Trigonal Cd2HgZnTe4 from first principles

The starting structure is that of CdTe (F-43m), with 1/4 of the Cd replaced by Hg and 1/4 of the Cd replaced by Zn in one ordered arrangement.

Method
Our DFT code relaxed the cell in r2SCAN, with our DFT code's soft PAW datasets, plane waves to 500 eV, Gaussian smearing of 0.02 eV. That geometry also served for the hybrid HSE06 (VASP).

Computing times, on virtual CPUs of a shared AMD EPYC server
Method | k-points | One run
r2SCAN (our DFT code) | 7×7×7 | 2.6 min on 1 CPU
r2SCAN+SOC (our DFT code) | 7×7×7 | 3.5 min on 4 CPUs
r2SCANh (VASP) | 4×4×4 | not given
HSE06 (VASP) | 4×4×4 | not given
One run is the wall time to compute the 8-atom cell from scratch, at fixed geometry with those k-points, plus any analysis of its bands, orbitals and charges, which differs between methods. Semilocal runs correct the energies, forces and stresses of HSE06 (VASP) for a coarse k-mesh, and a single run's time leaves them out.

Spin-orbit coupling is left out of the properties listed below, though the crystal holds Hg and Te. For the thermal conductivity, force constants were fitted to randomly displaced supercells, with k-meshes of their own, for the phonons' Boltzmann equation with three-phonon, four-phonon and isotope scattering. The crystal is perfect, ordered and at its 0 K volume, and conduction and scattering by electrons are left out. With r2SCAN or PBEsol, half of about 90 measured crystals came within a fifth and nine in ten within a factor of 2, not counting the softest and most anharmonic, for which no value is given. Heat that tunnels between modes is added, by Wigner's formula. A random alloy can conduct several times less than an ordered one, and tens of times less if its masses differ widely. A learned potential lacks long-range dipole forces, and is typically 10 to 25% from DFT. The HSE06 k-mesh is coarse, which can put its gap about 0.05 eV off.

Structure
Trigonal, R3m (No. 160, hexagonal axes), with a = 4.555 Å, c = 44.866 Å
Zn 3a (0, 0, 0.9997)
Cd 3a (0, 0, 0.7480), 3a (0, 0, 0.5002)
Te 3a (0, 0, 0.0588), 3a (0, 0, 0.8110), 3a (0, 0, 0.5632), 3a (0, 0, 0.3161)
Hg 3a (0, 0, 0.2530)

Properties
Band gap (eV): r2SCAN gives 0.64, HSE06 gives 1.03
Formation energy (eV/atom): r2SCAN gives −0.457
Volume per atom (Å³): r2SCAN gives 33.59
Mean lattice thermal conductivity at 300 K (W/(m K)): r2SCAN gives 1.72

In r2SCAN the gap is direct; the valence edge is mainly Te p; the conduction edge is mainly Hg s, Te s and Cd s. With a new fit of force constants to other supercells, with denser k-meshes, and a denser mesh of phonons, r2SCAN gives a mean lattice thermal conductivity at 300 K of 1.89 W/(m K). OptB88-vdW in the program VASP disagrees on the band gap, giving 0.10 eV. vdW-DF3-opt2 typically makes a semiconductor's gap 1.2 eV too narrow. VdW-DF3-opt2 in the program Quantum ESPRESSO disagrees on the band gap, giving 0.10 eV.

Stability
At 0 K, r2SCAN finds no imaginary vibration at the zone centre.